Relaxed structures: Cs2NaFeF6

In Cs2NaFeF6, every Fe atom was replaced by Ni or Bi. Each began in the structure of Cs2NaFeF6, and the atoms and the lattice relaxed within its symmetry.

Cs2NaNiF6 (Fm-3m), spin-polarized, relaxed in PBEsol (GPAW):
{"group": "Fm-3m", "cell": {"a": 8.596}, "sites": [["Cs", "8c", 0.25, 0.25, 0.25], ["F", "24e", 0, 0, 0.2208], ["Na", "4b", 0, 0, 0.5], ["Ni", "4a", 0, 0, 0]]}
